Cubic ZrNbW4 from first principles

The starting structure is a calculated one from the Alexandria database (agm001177772).

The geometry is from r2SCAN (our DFT code, 500 eV cutoff) under symmetry constraints. Values from PBEsol (our DFT code) follow a separate relaxation.

Computing times, on virtual CPUs of a shared AMD EPYC server
Method | k-points | One run
r2SCAN (our DFT code) | 9×9×9 | 45 s on 1 CPU
PBEsol (our DFT code) | 9×9×9 | 24 s on 1 CPU
OFR2 (VASP) | 9×9×9 | not given
LAK (VASP) | 9×9×9 | not given
HISS (our DFT code) | 7×7×7 | 76 s on 4 CPUs
HSE06 (our DFT code) | 7×7×7 | 69 s on 4 CPUs
PBEsol+DMFT (w2dynamics) | 14×14×14 | not given
One run is the wall time to compute the 6-atom cell from scratch, at fixed geometry with those k-points, plus any analysis of its bands, orbitals and charges, which differs between methods. DMFT's k-points and times are for primitive cells, which can have fewer atoms, and one run covers its bands and all the iterations of its loop.

The plasma energy is the unscreened one, from the bands' slopes on the Fermi surface, which was sampled on a fine grid of its own, and not on the k-mesh. It is not the plasmon's energy, which is shifted by transitions between bands. Among metals that have been measured, Drude fits to optical data mostly come within 10% of such values for simple and noble metals. They are up to about 40% lower for transition metals and their compounds, and lower still for strongly correlated ones. Spin-orbit coupling can matter with W: in tests on metals with 5d elements, it lowered the plasma energy by 5% typically and 17% at most. The resistivity is only the part that phonons cause in a perfect, ordered crystal, by the Boltzmann equation with harmonic phonons and no thermal expansion. In tests, half of 74 compounds measured 1.1 to 2 times r2SCAN's value, or 1.2 to 2.1 times PBEsol's, in part from their defects. A quarter measured more, carbides often several times as much, and a few about a third less than was computed. Spin-orbit coupling is left out, and can matter with W: in tests with Ta, W, Re, Ir and Pt, leaving it out put the resistivity 4 to 36% low.

Property | Method and value
Formation energy (eV/atom) | r2SCAN gives −0.033, PBEsol gives −0.022
Volume per atom (Å³) | r2SCAN gives 17.95, PBEsol gives 17.63
Resistivity from phonons at 300 K (mean over directions), in μΩ cm | r2SCAN gives 14.2, PBEsol gives 15.3
Drude plasma energy (mean over directions), in eV | r2SCAN gives 4.93, PBEsol gives 4.81

It has no band gap in r2SCAN. It has none in HISS or HSE06 either. Dynamical mean-field theory (PBEsol+DMFT in w2dynamics; U = 3 eV and J = 0.48 eV on Nb d) describes the paramagnet at 600 K. Such results depend on U and J. The paramagnet is a Fermi liquid. It has a mass enhancement of 1.0 and no large unscreened d moment.

At 0 K, r2SCAN finds no imaginary vibration in a supercell of 48 atoms.

data_ZrNbW4
_symmetry_space_group_name_H-M 'F-43m'
_symmetry_Int_Tables_number 216
_cell_length_a 7.553
_cell_length_b 7.553
_cell_length_c 7.553
_cell_angle_alpha 90
_cell_angle_beta 90
_cell_angle_gamma 90
loop_
_atom_site_label
_atom_site_fract_x
_atom_site_fract_y
_atom_site_fract_z
Zr1 0 0 0
Nb1 0.25 0.25 0.25
W1 0.1249 0.1249 0.6249